Tetragonal Sc2Ir11AuIn2 from first principles

Sc2Ir11AuIn2 was built from ScPt6In (P4/mmm) by replacing 8.33% of the Pt by Au in an ordered pattern, then replacing Pt by Ir.

Method
VASP relaxed the cell in PBEsol, with PBE PAW potentials (Sc_sv, In_d, Ir, Au), a 500 eV cutoff, Gaussian smearing of 0.1 eV. That geometry also served for r2SCAN (VASP). A copy was also relaxed with the machine-learned potential PET-OMat-S.

Computing times, on virtual CPUs of a shared Intel Xeon server
Method | k-points | One run
PBEsol (VASP) | 6×6×6 | 2.8 min on 4 CPUs
r2SCAN (VASP) | 6×6×6 | 3.1 min on 12 CPUs
PET-OMat-S | n/a | under 1 s on 1 CPU
One run is the wall time to compute the 16-atom cell from scratch, at fixed geometry with those k-points, plus any analysis of its bands, orbitals and charges, which differs between methods.

The density of states is a broadened average over interpolated bands, and can be 20% or more from the value at the Fermi level itself.

Structure
The crystal is tetragonal (I4/mmm). Its primitive cell in POSCAR format:
Sc2Ir11AuIn2
1.0
-3.9249 3.9249 0
-3.9249 -3.9249 0
3.9249 0 7.8954
Sc In Au Ir
2 2 1 11
Direct
0 0 0
0.5 0.5 0
0.25 0.25 0.5
0.75 0.75 0.5
0 0.5 0
0.5 0 0
0.2515 0.7515 0.5031
0.7485 0.2485 0.4969
0.3752 0.8752 0.2501
0.8748 0.3748 0.2501
0.6248 0.1248 0.7499
0.1252 0.6252 0.7499
0.8748 0.8752 0.2501
0.3752 0.3748 0.2501
0.1252 0.1248 0.7499
0.6248 0.6252 0.7499

Properties
Property | Method and value
Formation energy (eV/atom) | PBEsol gives −0.219, PET-OMat-S gives −0.220
Volume per atom (Å³) | PBEsol gives 15.20, PET-OMat-S gives 15.79
Bulk modulus (GPa) | PET-OMat-S gives 218
Density of states within 0.4 eV of E_F (states/eV per atom) | PBEsol gives 0.93, r2SCAN gives 0.85

It has no band gap in PBEsol, and the states at the Fermi level are mainly Ir d.

Stability
At 0 K, PET-OMat-S finds no imaginary vibration in a supercell of 64 atoms.